Relaxed structures: BaAl2ZrO6

Hydrostatic pressure was applied to BaAl2ZrO6. The atoms and the lattice relaxed at each pressure.

BaAl2ZrO6 (R32), at 8 GPa, relaxed in PBE (GPAW):
{"group": "R32", "cell": {"a": 5.331, "c": 13.056}, "sites": [["Al", "6c", 0, 0, 0.2537], ["Ba", "3a", 0, 0, 0], ["O", "9d", 0, 0.4663, 0], ["O", "9e", 0, 0.6126, 0.5], ["Zr", "3b", 0, 0, 0.5]]}

BaAl2ZrO6 (R32), at 12 GPa, relaxed in PBE (GPAW):
{"group": "R32", "cell": {"a": 5.3, "c": 12.949}, "sites": [["Al", "6c", 0, 0, 0.2532], ["Ba", "3a", 0, 0, 0], ["O", "9d", 0, 0.4667, 0], ["O", "9e", 0, 0.6107, 0.5], ["Zr", "3b", 0, 0, 0.5]]}
